Relaxed structures from a DFT study of Be on W's site in WSe2 (P63/mmc)

They can include metastable forms and reference structures, such as a clean host or a free molecule. Learned potentials proposed many of the starting structures, and made any amorphous part.

A periodic cell (BeSe76W37), relaxed in r2SCAN+rVV10:
114
Lattice="-11.5501 -8.5737 0 -13.2001 5.7158 0 -6.6001 0 -13.1509" pbc="T T T"
Se -16.346 -7.709 -11.652
Se -14.935 -4.771 -11.55
Se -26.323 -1.935 -11.599
Se -16.55 -1.864 -11.561
Se -16.471 3.759 -11.594
Se -24.752 -4.77 -11.546
Se -21.491 -4.746 -11.529
Se -23.108 -1.887 -11.537
Se -19.845 -1.898 -11.52
Se -13.24 -1.899 -11.547
Se -9.96 -1.894 -11.545
Se -14.873 0.942 -11.549
Se -24.785 0.966 -11.549
Se -21.485 0.987 -11.546
Se -18.203 0.968 -11.544
Se -11.564 0.971 -11.526
Se -19.837 3.882 -11.513
Se -18.195 -4.819 -11.395
Se -8.182 1.005 -11.369
W -14.797 -6.761 -9.976
W -26.412 -3.821 -9.903
W -23.13 -3.793 -9.865
W -13.252 -3.813 -9.899
W -16.578 -3.722 -9.885
W -14.892 -0.956 -9.882
W -24.768 -0.94 -9.887
W -21.485 -0.905 -9.87
W -18.187 -0.933 -9.87
W -11.597 -0.945 -9.867
W -8.367 -0.949 -9.86
W -23.139 1.922 -9.875
W -19.841 1.937 -9.88
W -16.529 1.894 -9.891
W -13.238 1.901 -9.878
W -18.05 4.736 -9.905
W -19.913 -3.778 -9.822
W -9.987 1.975 -9.814
Be -18.967 -6.216 -9.536
Se -16.51 -7.651 -8.36
Se -14.939 -4.819 -8.295
Se -6.612 -1.829 -8.252
Se -11.607 -4.753 -8.223
Se -26.411 -1.919 -8.229
Se -23.132 -1.872 -8.21
Se -19.85 -1.852 -8.191
Se -16.54 -1.867 -8.193
Se -13.254 -1.922 -8.218
Se -9.973 -1.909 -8.186
Se -14.885 0.947 -8.219
Se -21.484 0.996 -8.203
Se -18.194 0.982 -8.216
Se -11.625 0.958 -8.188
Se -16.48 3.779 -8.213
Se -13.238 3.813 -8.217
Se -21.541 -4.715 -8.14
Se -18.197 -4.678 -8.146
Se -8.373 0.938 -8.122
Se -18.147 -6.669 -4.965
Se -14.851 -6.669 -4.964
Se -11.549 -6.669 -4.962
Se -23.102 -3.808 -4.959
Se -19.803 -3.811 -4.961
Se -16.497 -3.812 -4.962
Se -13.203 -3.813 -4.962
Se -9.901 -3.81 -4.961
Se -21.451 -0.952 -4.961
Se -18.148 -0.953 -4.963
Se -14.848 -0.954 -4.96
Se -11.552 -0.953 -4.959
Se -8.25 -0.954 -4.962
Se -4.948 -0.949 -4.966
Se -19.8 1.909 -4.963
Se -16.499 1.907 -4.962
Se -13.201 1.907 -4.96
Se -9.903 1.908 -4.959
Se -14.85 4.764 -4.962
W -13.199 -7.619 -3.299
W -21.452 -4.761 -3.295
W -18.148 -4.763 -3.301
W -14.848 -4.765 -3.296
W -11.551 -4.764 -3.298
W -8.249 -4.762 -3.299
W -23.099 -1.904 -3.295
W -19.799 -1.903 -3.3
W -16.498 -1.906 -3.299
W -13.199 -1.908 -3.296
W -9.899 -1.905 -3.298
W -6.597 -1.903 -3.299
W -18.148 0.954 -3.301
W -14.849 0.953 -3.298
W -11.551 0.954 -3.296
W -8.248 0.953 -3.301
W -4.947 0.954 -3.298
W -16.499 3.813 -3.299
W -13.201 3.813 -3.297
Se -14.847 -6.67 -1.632
Se -11.549 -6.668 -1.632
Se -23.102 -3.81 -1.632
Se -19.799 -3.81 -1.637
Se -16.5 -3.811 -1.635
Se -13.197 -3.814 -1.631
Se -9.903 -3.812 -1.634
Se -6.6 -3.81 -1.637
Se -21.446 -0.951 -1.634
Se -18.148 -0.951 -1.638
Se -14.85 -0.954 -1.635
Se -11.55 -0.954 -1.634
Se -8.249 -0.953 -1.637
Se -4.948 -0.951 -1.635
Se -16.5 1.907 -1.637
Se -13.201 1.908 -1.634
Se -9.899 1.904 -1.636
Se -6.6 1.906 -1.637
Se -14.852 4.767 -1.632

A periodic cell (BeSe76W37, charge -1, atomic moments summing to 0.9 μB), relaxed in r2SCAN+rVV10:
114
Lattice="-11.5501 -8.5737 0 -13.2001 5.7158 0 -6.6001 0 -13.1509" pbc="T T T"
Se -8.404 0.871 -11.735
Se -21.467 -4.702 -11.551
Se -24.755 -4.75 -11.501
Se -18.185 -4.698 -11.455
Se -26.4 -1.907 -11.476
Se -23.11 -1.875 -11.494
Se -16.511 -1.86 -11.496
Se -13.235 -1.928 -11.492
Se -9.95 -1.935 -11.543
Se -19.809 -1.838 -11.507
Se -24.8 0.959 -11.482
Se -21.474 0.982 -11.506
Se -18.156 0.985 -11.491
Se -14.852 0.966 -11.501
Se -11.6 0.953 -11.547
Se -19.771 3.818 -11.521
Se -16.474 3.811 -11.497
Se -16.526 -7.627 -11.374
Se -14.954 -4.811 -11.368
Be -18.437 -6.712 -10.553
W -8.27 -0.979 -9.929
W -11.563 -0.946 -9.864
W -9.928 1.951 -9.946
W -26.384 -3.811 -9.813
W -23.094 -3.8 -9.848
W -13.234 -3.81 -9.798
W -19.876 -3.719 -9.836
W -16.573 -3.673 -9.755
W -24.749 -0.938 -9.817
W -21.457 -0.907 -9.837
W -18.152 -0.909 -9.824
W -14.853 -0.928 -9.828
W -23.13 1.922 -9.84
W -19.822 1.939 -9.841
W -16.484 1.919 -9.827
W -13.193 1.909 -9.848
W -18.108 4.681 -9.798
W -14.794 -6.767 -9.724
Se -7.945 1.134 -8.59
Se -21.446 -4.779 -8.199
Se -11.562 -4.744 -8.154
Se -18.168 -4.643 -8.191
Se -23.083 -1.896 -8.173
Se -13.199 -1.884 -8.169
Se -9.889 -1.856 -8.207
Se -6.637 -1.866 -8.187
Se -19.821 -1.842 -8.159
Se -21.471 0.991 -8.172
Se -18.167 1 -8.171
Se -14.826 0.973 -8.167
Se -11.494 0.973 -8.221
Se -13.17 3.803 -8.173
Se -16.38 -7.697 -8.11
Se -14.913 -4.77 -8.14
Se -26.31 -1.937 -8.109
Se -16.498 -1.791 -8.121
Se -16.461 3.781 -8.131
Se -18.15 -6.667 -4.952
Se -16.503 -3.807 -4.951
Se -14.848 -6.67 -4.95
Se -11.548 -6.667 -4.94
Se -23.096 -3.809 -4.947
Se -19.8 -3.81 -4.948
Se -13.198 -3.81 -4.946
Se -9.898 -3.808 -4.943
Se -21.45 -0.952 -4.943
Se -18.151 -0.951 -4.944
Se -14.847 -0.952 -4.944
Se -11.546 -0.951 -4.947
Se -4.951 -0.954 -4.949
Se -8.248 -0.947 -4.947
Se -19.801 1.906 -4.944
Se -16.5 1.903 -4.945
Se -13.196 1.904 -4.948
Se -9.893 1.905 -4.95
Se -14.849 4.764 -4.945
W -13.199 -7.62 -3.279
W -21.449 -4.763 -3.283
W -18.149 -4.762 -3.286
W -14.851 -4.76 -3.287
W -11.548 -4.761 -3.278
W -8.25 -4.763 -3.279
W -23.097 -1.905 -3.278
W -19.8 -1.905 -3.28
W -16.499 -1.904 -3.282
W -13.197 -1.904 -3.282
W -9.897 -1.903 -3.281
W -6.6 -1.904 -3.281
W -18.15 0.954 -3.28
W -14.847 0.953 -3.282
W -11.545 0.954 -3.283
W -8.246 0.956 -3.281
W -4.95 0.954 -3.288
W -16.501 3.81 -3.284
W -13.195 3.81 -3.285
Se -14.854 -6.663 -1.625
Se -11.548 -6.667 -1.614
Se -23.099 -3.81 -1.616
Se -19.799 -3.811 -1.618
Se -16.501 -3.809 -1.621
Se -13.201 -3.81 -1.617
Se -9.899 -3.809 -1.614
Se -6.602 -3.811 -1.615
Se -21.45 -0.953 -1.612
Se -18.15 -0.952 -1.617
Se -14.849 -0.952 -1.618
Se -11.547 -0.951 -1.618
Se -8.247 -0.951 -1.617
Se -4.948 -0.951 -1.62
Se -16.499 1.905 -1.619
Se -13.197 1.906 -1.619
Se -9.898 1.907 -1.618
Se -6.596 1.908 -1.62
Se -14.847 4.758 -1.624

A periodic cell (BeSe76W37, charge -1, atomic moments summing to 0.9 μB), relaxed in r2SCAN+rVV10:
114
Lattice="-11.5501 -8.5737 0 -13.2001 5.7158 0 -6.6001 0 -13.1509" pbc="T T T"
Se -8.493 0.794 -11.706
Se -10.03 -2.012 -11.602
Se -19.839 -1.887 -11.55
Se -11.716 0.876 -11.607
Se -24.798 -4.787 -11.541
Se -21.441 -4.804 -11.548
Se -14.915 -4.812 -11.509
Se -16.555 -1.952 -11.508
Se -13.294 -1.969 -11.537
Se -26.485 -1.931 -11.497
Se -23.147 -1.941 -11.544
Se -24.828 0.888 -11.529
Se -21.506 0.923 -11.544
Se -18.194 0.932 -11.532
Se -14.925 0.918 -11.54
Se -19.824 3.798 -11.541
Se -16.536 3.785 -11.53
Se -16.702 -7.602 -11.327
Se -18.214 -4.871 -11.337
W -8.39 -1.048 -9.974
W -10.022 1.767 -10.005
W -26.442 -3.856 -9.856
W -23.124 -3.854 -9.896
W -13.262 -3.859 -9.853
W -19.811 -3.731 -9.862
W -24.789 -1.007 -9.863
W -21.504 -0.98 -9.878
W -18.204 -0.964 -9.857
W -14.91 -0.972 -9.867
W -11.629 -1.005 -9.909
W -23.175 1.857 -9.885
W -19.855 1.882 -9.884
W -16.546 1.877 -9.863
W -13.265 1.87 -9.887
W -14.88 -6.653 -9.796
W -16.485 -3.821 -9.801
W -18.146 4.696 -9.834
Be -17.748 -6.422 -9.487
Se -8.178 0.979 -8.505
Se -21.436 -4.87 -8.3
Se -19.891 3.816 -8.252
Se -11.591 -4.809 -8.202
Se -26.419 -1.951 -8.184
Se -23.127 -1.963 -8.211
Se -19.858 -1.875 -8.179
Se -16.539 -1.894 -8.179
Se -13.247 -1.932 -8.212
Se -9.972 -1.937 -8.235
Se -21.507 0.936 -8.22
Se -18.21 0.949 -8.202
Se -14.891 0.929 -8.203
Se -11.593 0.899 -8.245
Se -16.514 3.755 -8.174
Se -13.21 3.77 -8.218
Se -16.474 -7.7 -8.097
Se -14.862 -4.777 -8.13
Se -18.195 -4.662 -8.105
Se -18.149 -6.665 -4.962
Se -14.846 -6.665 -4.956
Se -11.55 -6.668 -4.956
Se -23.095 -3.81 -4.96
Se -19.802 -3.807 -4.956
Se -16.496 -3.808 -4.955
Se -13.195 -3.809 -4.955
Se -9.897 -3.81 -4.958
Se -21.45 -0.95 -4.956
Se -18.15 -0.953 -4.957
Se -14.847 -0.954 -4.958
Se -11.546 -0.951 -4.959
Se -4.95 -0.952 -4.961
Se -8.249 -0.947 -4.966
Se -19.801 1.908 -4.959
Se -16.499 1.905 -4.96
Se -13.195 1.906 -4.961
Se -9.895 1.906 -4.964
Se -14.848 4.765 -4.959
W -13.198 -7.62 -3.29
W -21.449 -4.761 -3.293
W -18.148 -4.758 -3.295
W -14.845 -4.76 -3.29
W -11.545 -4.762 -3.292
W -8.249 -4.761 -3.293
W -23.098 -1.904 -3.294
W -19.801 -1.902 -3.291
W -16.497 -1.903 -3.293
W -13.195 -1.903 -3.293
W -9.895 -1.903 -3.296
W -6.6 -1.902 -3.297
W -18.149 0.954 -3.296
W -14.845 0.954 -3.297
W -11.545 0.955 -3.296
W -8.248 0.955 -3.298
W -4.948 0.956 -3.298
W -16.497 3.811 -3.297
W -13.195 3.812 -3.298
Se -14.851 -6.668 -1.629
Se -11.548 -6.668 -1.627
Se -23.099 -3.807 -1.628
Se -19.8 -3.808 -1.629
Se -16.497 -3.81 -1.629
Se -13.192 -3.809 -1.625
Se -9.899 -3.809 -1.627
Se -6.598 -3.808 -1.632
Se -21.453 -0.952 -1.626
Se -18.149 -0.95 -1.63
Se -14.847 -0.951 -1.632
Se -11.545 -0.951 -1.631
Se -4.949 -0.951 -1.636
Se -8.248 -0.95 -1.633
Se -16.497 1.904 -1.635
Se -13.196 1.908 -1.634
Se -9.897 1.907 -1.632
Se -6.599 1.908 -1.635
Se -14.847 4.76 -1.633

A periodic cell (BeSe36W17, charge -1, atomic moments summing to 0.7 μB), relaxed in r2SCAN+rVV10:
54
Lattice="9.9001 0 0 4.95 8.5737 0 0 0 13.1509" pbc="T T T"
Se 8.285 6.691 1.542
Se 4.933 0.94 1.597
Se 3.329 3.829 1.615
Se 4.965 6.694 1.635
Se 11.51 6.65 1.596
Se 1.65 0.928 1.677
Se 6.64 3.794 1.652
Se 9.877 3.82 1.676
Se 8.26 0.939 1.776
W 3.347 1.932 3.282
W 6.499 1.88 3.313
Be 10.65 2.348 3.262
W 4.974 4.773 3.288
W 11.594 4.793 3.284
W 8.216 4.9 3.289
W 6.696 7.515 3.284
W 13.131 7.539 3.277
W 9.866 7.605 3.288
Se 8.222 0.943 4.84
Se 1.623 0.93 4.876
Se 6.637 3.813 4.942
Se 9.882 3.818 4.883
Se 4.958 6.7 4.929
Se 4.897 0.932 4.985
Se 3.323 3.828 4.954
Se 8.283 6.692 5.032
Se 11.522 6.658 4.978
Se 3.295 1.905 8.199
Se 6.599 1.901 8.197
Se 9.897 1.904 8.198
Se 4.947 4.762 8.202
Se 8.249 4.76 8.2
Se 11.546 4.759 8.198
Se 6.595 7.621 8.201
Se 9.898 7.622 8.205
Se 13.197 7.622 8.198
W 1.653 0.958 9.863
W 4.953 0.962 9.863
W 8.254 0.957 9.862
W 3.302 3.813 9.863
W 6.605 3.812 9.862
W 9.905 3.813 9.863
W 4.953 6.674 9.863
W 8.252 6.671 9.862
W 11.557 6.669 9.862
Se 3.295 1.903 11.527
Se 6.6 1.901 11.526
Se 9.897 1.902 11.527
Se 4.949 4.76 11.523
Se 8.248 4.758 11.524
Se 11.548 4.759 11.526
Se 6.597 7.621 11.525
Se 9.9 7.619 11.52
Se 13.197 7.621 11.527

A periodic cell (BeSe36W17, charge +1, atomic moments summing to 0.9 μB), relaxed in r2SCAN+rVV10:
54
Lattice="9.9001 0 0 4.95 8.5737 0 0 0 13.1509" pbc="T T T"
Se 4.919 0.991 1.535
Se 6.628 3.849 1.511
Se 9.91 4.018 1.46
Se 8.246 6.806 1.488
Se 11.579 6.793 1.482
Se 8.305 1.053 1.62
Se 3.284 3.795 1.563
Se 4.991 6.723 1.576
Se 1.462 1.087 1.892
W 8.245 4.905 3.13
W 11.542 4.896 3.116
W 6.58 1.914 3.157
W 4.968 4.777 3.198
W 13.198 7.604 3.206
W 9.925 7.669 3.205
W 3.376 1.892 3.28
W 6.676 7.545 3.298
Be 10.169 1.78 3.887
Se 6.675 3.834 4.808
Se 9.925 3.834 4.756
Se 3.267 3.853 4.836
Se 5.042 0.974 4.907
Se 8.298 0.953 4.852
Se 8.347 6.649 4.931
Se 4.955 6.665 4.896
Se 11.56 6.696 4.877
Se 1.845 0.839 5.083
Se 3.314 1.905 8.184
Se 6.609 1.902 8.182
Se 9.909 1.903 8.175
Se 4.958 4.756 8.185
Se 8.258 4.757 8.181
Se 11.558 4.759 8.18
Se 6.608 7.61 8.185
Se 9.91 7.62 8.186
Se 13.21 7.616 8.18
W 1.663 0.954 9.837
W 4.964 0.958 9.847
W 8.268 0.956 9.841
W 3.311 3.811 9.848
W 6.614 3.809 9.847
W 9.913 3.812 9.842
W 4.962 6.67 9.846
W 8.262 6.667 9.845
W 11.566 6.668 9.844
Se 3.301 1.899 11.505
Se 6.613 1.898 11.506
Se 9.912 1.901 11.501
Se 4.957 4.759 11.503
Se 8.261 4.759 11.502
Se 11.554 4.761 11.504
Se 6.607 7.623 11.501
Se 9.909 7.619 11.498
Se 13.209 7.622 11.503

A periodic cell (BeSe36W17, charge +1, atomic moments summing to 0.8 μB), relaxed in r2SCAN+rVV10:
54
Lattice="9.9001 0 0 4.95 8.5737 0 0 0 13.1509" pbc="T T T"
Se 8.299 6.699 1.53
Se 1.749 0.883 1.583
Se 5.056 0.946 1.618
Se 3.288 3.803 1.642
Se 9.9 3.923 1.6
Se 11.584 6.759 1.61
Se 6.632 3.769 1.686
Se 4.937 6.681 1.662
Se 8.474 1.061 1.975
Be 10.314 2.167 3.075
W 3.377 1.839 3.253
W 4.946 4.752 3.315
W 8.196 4.903 3.281
W 11.541 4.88 3.261
W 6.678 7.495 3.268
W 9.897 7.628 3.301
W 6.537 1.889 3.422
W 13.171 7.551 3.39
Se 1.549 0.949 4.792
Se 9.865 3.782 4.818
Se 3.234 3.774 4.902
Se 4.872 0.922 5.027
Se 6.624 3.841 4.987
Se 4.98 6.663 4.98
Se 8.268 6.693 5.033
Se 11.497 6.65 5.024
Se 8.134 0.89 5.09
Se 3.3 1.907 8.187
Se 6.607 1.904 8.186
Se 9.905 1.908 8.187
Se 4.949 4.762 8.189
Se 8.257 4.763 8.189
Se 11.553 4.761 8.187
Se 6.602 7.626 8.191
Se 9.905 7.625 8.195
Se 13.206 7.625 8.188
W 4.961 0.964 9.846
W 8.26 0.959 9.846
W 3.306 3.814 9.849
W 6.61 3.816 9.845
W 4.958 6.675 9.848
W 8.257 6.674 9.848
W 11.564 6.674 9.847
W 1.657 0.963 9.851
W 9.911 3.816 9.85
Se 3.305 1.907 11.512
Se 6.607 1.907 11.51
Se 9.902 1.907 11.514
Se 4.953 4.762 11.508
Se 8.251 4.763 11.507
Se 11.556 4.767 11.511
Se 6.602 7.622 11.508
Se 9.908 7.624 11.503
Se 13.204 7.626 11.512

A periodic cell (BeSe36W17, charge +1, atomic moments summing to 0.8 μB), relaxed in r2SCAN+rVV10:
54
Lattice="9.9001 0 0 4.95 8.5737 0 0 0 13.1509" pbc="T T T"
Se 9.86 4.013 1.479
Se 4.977 0.921 1.631
Se 11.548 6.746 1.597
Se 8.221 6.753 1.575
Se 3.273 3.769 1.673
Se 6.58 3.759 1.678
Se 4.933 6.695 1.73
Se 1.648 0.944 1.754
Se 8.328 1.003 1.911
Be 10.056 2.298 2.792
W 8.172 4.884 3.238
W 11.542 4.878 3.245
W 3.381 1.828 3.34
W 4.922 4.741 3.342
W 9.879 7.604 3.327
W 6.471 1.864 3.411
W 6.661 7.497 3.394
W 13.11 7.521 3.4
Se 9.873 3.607 4.667
Se 3.207 3.777 4.939
Se 1.672 0.836 4.994
Se 6.624 3.819 4.974
Se 4.931 6.643 5.029
Se 4.884 0.886 5.089
Se 8.133 0.878 5.051
Se 8.301 6.591 5.062
Se 11.465 6.604 5.052
Se 3.296 1.907 8.219
Se 6.602 1.901 8.217
Se 9.897 1.906 8.219
Se 4.944 4.761 8.219
Se 8.252 4.756 8.222
Se 11.545 4.758 8.221
Se 6.596 7.619 8.22
Se 9.899 7.622 8.226
Se 13.198 7.623 8.218
W 1.651 0.959 9.879
W 4.955 0.961 9.878
W 8.254 0.954 9.879
W 3.302 3.812 9.881
W 6.602 3.812 9.876
W 9.905 3.811 9.886
W 4.951 6.673 9.88
W 8.25 6.67 9.877
W 11.558 6.672 9.879
Se 3.298 1.902 11.543
Se 6.601 1.903 11.542
Se 9.896 1.901 11.546
Se 4.947 4.761 11.541
Se 8.24 4.762 11.536
Se 11.554 4.764 11.54
Se 6.595 7.62 11.538
Se 9.9 7.62 11.535
Se 13.199 7.623 11.545

A periodic cell (BeSe76W37, charge -3, atomic moments summing to 0.8 μB), relaxed in r2SCAN+rVV10:
114
Lattice="-11.5501 -8.5737 0 -13.2001 5.7158 0 -6.6001 0 -13.1509" pbc="T T T"
Se -16.501 -7.659 -11.499
Se -24.75 -4.808 -11.514
Se -21.432 -4.843 -11.487
Se -18.158 -4.803 -11.483
Se -14.848 -4.797 -11.532
Se -26.378 -1.956 -11.54
Se -23.089 -1.961 -11.518
Se -13.229 -1.951 -11.52
Se -9.948 -1.962 -11.52
Se -19.801 -1.918 -11.54
Se -16.508 -1.917 -11.543
Se -24.769 0.895 -11.523
Se -21.469 0.92 -11.518
Se -18.168 0.935 -11.512
Se -14.874 0.92 -11.527
Se -11.6 0.893 -11.522
Se -19.833 3.799 -11.505
Se -16.492 3.776 -11.539
Se -8.276 0.901 -11.42
W -14.784 -6.712 -9.87
Be -17.333 -6.233 -9.948
W -23.093 -3.863 -9.854
W -13.211 -3.856 -9.861
W -26.402 -3.846 -9.86
W -19.819 -3.772 -9.855
W -16.47 -3.778 -9.867
W -24.742 -1.012 -9.859
W -21.443 -0.987 -9.858
W -18.152 -0.984 -9.861
W -14.874 -0.976 -9.86
W -23.142 1.853 -9.856
W -19.825 1.887 -9.856
W -16.501 1.891 -9.859
W -13.235 1.853 -9.855
W -18.13 4.673 -9.866
W -11.591 -1.005 -9.85
W -8.329 -1.035 -9.835
W -9.973 1.793 -9.836
Se -16.547 -7.634 -8.283
Se -18.152 -4.82 -8.263
Se -21.432 -4.83 -8.211
Se -14.854 -4.804 -8.199
Se -11.569 -4.822 -8.194
Se -26.389 -1.952 -8.182
Se -23.09 -1.956 -8.196
Se -13.234 -1.954 -8.193
Se -9.96 -1.978 -8.175
Se -19.8 -1.913 -8.176
Se -16.508 -1.923 -8.18
Se -21.469 0.919 -8.198
Se -18.165 0.934 -8.205
Se -14.877 0.92 -8.19
Se -11.617 0.891 -8.172
Se -8.343 0.862 -8.185
Se -19.82 3.794 -8.2
Se -16.497 3.782 -8.181
Se -13.202 3.766 -8.197
Se -18.153 -6.67 -4.967
Se -14.854 -6.671 -4.963
Se -11.552 -6.67 -4.954
Se -23.102 -3.811 -4.959
Se -19.804 -3.813 -4.961
Se -16.503 -3.815 -4.962
Se -13.201 -3.814 -4.956
Se -9.901 -3.814 -4.955
Se -21.454 -0.954 -4.954
Se -18.153 -0.955 -4.955
Se -14.851 -0.955 -4.955
Se -11.552 -0.956 -4.959
Se -8.253 -0.953 -4.966
Se -4.953 -0.95 -4.964
Se -19.803 1.904 -4.957
Se -16.503 1.905 -4.956
Se -13.203 1.906 -4.958
Se -9.902 1.905 -4.966
Se -14.853 4.764 -4.959
W -13.205 -7.621 -3.29
W -21.455 -4.764 -3.291
W -18.153 -4.765 -3.295
W -14.853 -4.767 -3.292
W -11.551 -4.765 -3.287
W -8.253 -4.766 -3.288
W -23.103 -1.907 -3.287
W -19.805 -1.908 -3.29
W -16.502 -1.911 -3.292
W -13.202 -1.91 -3.289
W -9.9 -1.908 -3.292
W -6.603 -1.905 -3.293
W -18.152 0.951 -3.29
W -14.852 0.951 -3.291
W -11.551 0.952 -3.295
W -8.254 0.95 -3.299
W -4.952 0.953 -3.294
W -16.503 3.812 -3.292
W -13.203 3.811 -3.292
Se -14.852 -6.671 -1.621
Se -11.553 -6.67 -1.618
Se -23.104 -3.81 -1.621
Se -19.802 -3.814 -1.626
Se -16.502 -3.816 -1.624
Se -13.201 -3.815 -1.621
Se -9.903 -3.812 -1.62
Se -6.602 -3.81 -1.625
Se -21.454 -0.955 -1.619
Se -18.152 -0.955 -1.625
Se -14.852 -0.955 -1.626
Se -11.55 -0.953 -1.628
Se -8.252 -0.952 -1.628
Se -4.953 -0.952 -1.627
Se -16.501 1.906 -1.626
Se -13.2 1.906 -1.626
Se -9.901 1.904 -1.629
Se -6.604 1.904 -1.63
Se -14.853 4.766 -1.621

A periodic cell (BeSe76W37, charge -3, atomic moments summing to 0.8 μB), relaxed in r2SCAN+rVV10:
114
Lattice="-11.5501 -8.5737 0 -13.2001 5.7158 0 -6.6001 0 -13.1509" pbc="T T T"
Se -16.499 -7.607 -11.48
Se -24.732 -4.765 -11.521
Se -21.418 -4.794 -11.503
Se -18.135 -4.759 -11.484
Se -14.831 -4.756 -11.531
Se -26.366 -1.911 -11.541
Se -23.072 -1.913 -11.525
Se -19.787 -1.87 -11.542
Se -16.492 -1.875 -11.545
Se -13.213 -1.907 -11.525
Se -9.937 -1.927 -11.535
Se -24.75 0.938 -11.526
Se -11.588 0.935 -11.535
Se -8.28 0.933 -11.459
Se -21.45 0.965 -11.524
Se -18.151 0.978 -11.518
Se -14.856 0.96 -11.532
Se -19.813 3.844 -11.509
Se -16.473 3.813 -11.544
W -14.768 -6.664 -9.865
Be -17.38 -6.218 -9.884
W -26.386 -3.806 -9.863
W -23.077 -3.819 -9.862
W -13.195 -3.813 -9.863
W -19.809 -3.735 -9.866
W -16.451 -3.738 -9.867
W -24.727 -0.969 -9.863
W -11.574 -0.963 -9.86
W -8.32 -0.987 -9.855
W -21.43 -0.939 -9.863
W -18.136 -0.939 -9.864
W -14.859 -0.936 -9.863
W -9.956 1.847 -9.856
W -23.12 1.896 -9.862
W -19.808 1.929 -9.862
W -16.483 1.927 -9.863
W -13.218 1.895 -9.862
W -18.103 4.712 -9.865
Se -16.509 -7.603 -8.263
Se -18.136 -4.773 -8.263
Se -21.417 -4.788 -8.219
Se -14.835 -4.758 -8.199
Se -11.552 -4.779 -8.199
Se -26.369 -1.91 -8.187
Se -23.073 -1.912 -8.2
Se -19.784 -1.873 -8.186
Se -16.493 -1.88 -8.184
Se -13.215 -1.909 -8.199
Se -9.941 -1.932 -8.184
Se -11.593 0.935 -8.184
Se -8.302 0.92 -8.227
Se -21.45 0.964 -8.2
Se -18.149 0.977 -8.208
Se -14.858 0.959 -8.193
Se -19.808 3.843 -8.213
Se -16.474 3.815 -8.183
Se -13.183 3.81 -8.204
Se -18.15 -6.67 -4.96
Se -14.851 -6.669 -4.956
Se -23.1 -3.81 -4.952
Se -19.801 -3.812 -4.957
Se -16.5 -3.813 -4.957
Se -9.9 -3.812 -4.951
Se -21.452 -0.953 -4.951
Se -18.151 -0.953 -4.953
Se -14.848 -0.953 -4.951
Se -11.551 -0.954 -4.953
Se -8.251 -0.95 -4.962
Se -4.95 -0.949 -4.957
Se -19.801 1.906 -4.954
Se -16.5 1.907 -4.952
Se -13.201 1.908 -4.951
Se -9.899 1.905 -4.961
Se -14.85 4.766 -4.95
Se -11.55 -6.669 -4.948
Se -13.199 -3.813 -4.95
W -13.203 -7.62 -3.283
W -21.451 -4.763 -3.287
W -18.149 -4.763 -3.292
W -14.85 -4.766 -3.287
W -11.549 -4.764 -3.282
W -8.25 -4.764 -3.287
W -23.1 -1.906 -3.283
W -19.802 -1.906 -3.288
W -16.5 -1.908 -3.289
W -13.2 -1.908 -3.285
W -9.898 -1.905 -3.289
W -6.6 -1.903 -3.29
W -18.149 0.953 -3.288
W -14.849 0.954 -3.286
W -11.549 0.954 -3.289
W -8.251 0.952 -3.294
W -4.948 0.954 -3.29
W -16.5 3.813 -3.287
W -13.2 3.813 -3.285
Se -14.85 -6.67 -1.616
Se -11.551 -6.67 -1.614
Se -23.1 -3.809 -1.616
Se -19.799 -3.812 -1.624
Se -16.5 -3.813 -1.622
Se -13.199 -3.813 -1.617
Se -9.9 -3.811 -1.618
Se -6.599 -3.809 -1.624
Se -21.451 -0.954 -1.617
Se -18.149 -0.953 -1.625
Se -14.851 -0.954 -1.623
Se -11.548 -0.952 -1.623
Se -8.249 -0.951 -1.625
Se -4.951 -0.951 -1.623
Se -16.499 1.907 -1.623
Se -13.198 1.907 -1.621
Se -9.899 1.905 -1.625
Se -6.601 1.906 -1.627
Se -14.851 4.767 -1.614

A periodic cell (BeSe36W17, charge -3, atomic moments summing to 0.9 μB), relaxed in r2SCAN+rVV10:
54
Lattice="9.9001 0 0 4.95 8.5737 0 0 0 13.1509" pbc="T T T"
Se 1.73 0.922 1.543
Se 4.994 0.978 1.589
Se 3.246 3.845 1.65
Se 6.573 3.868 1.638
Se 4.926 6.729 1.643
Se 8.291 6.658 1.615
Se 11.519 6.727 1.553
Se 8.311 1.004 1.765
Se 9.906 3.759 1.774
W 3.343 1.887 3.244
W 6.659 7.632 3.233
W 6.514 1.963 3.318
W 4.913 4.807 3.286
W 8.206 4.821 3.323
W 11.532 4.932 3.304
W 9.918 7.649 3.288
W 13.083 7.564 3.306
Be 9.137 2.363 3.449
Se 1.545 1.03 4.746
Se 3.247 3.815 4.904
Se 4.96 6.745 4.911
Se 4.92 0.983 4.977
Se 8.199 0.967 4.971
Se 6.55 3.885 4.973
Se 9.889 3.896 4.979
Se 8.238 6.735 4.95
Se 11.508 6.731 5.045
Se 3.299 1.902 8.21
Se 6.605 1.904 8.21
Se 9.907 1.904 8.213
Se 4.951 4.763 8.216
Se 8.253 4.762 8.213
Se 11.551 4.76 8.211
Se 6.602 7.624 8.211
Se 9.901 7.625 8.221
Se 13.205 7.624 8.21
W 1.663 0.955 9.884
W 4.958 0.967 9.883
W 8.259 0.958 9.878
W 3.305 3.811 9.882
W 6.609 3.813 9.881
W 9.908 3.816 9.88
W 4.961 6.675 9.881
W 8.253 6.671 9.882
W 11.562 6.67 9.879
Se 9.905 1.903 11.547
Se 4.953 4.762 11.547
Se 11.549 4.761 11.55
Se 9.905 7.622 11.542
Se 13.203 7.624 11.547
Se 3.3 1.901 11.558
Se 6.61 1.903 11.551
Se 8.254 4.758 11.55
Se 6.605 7.623 11.557
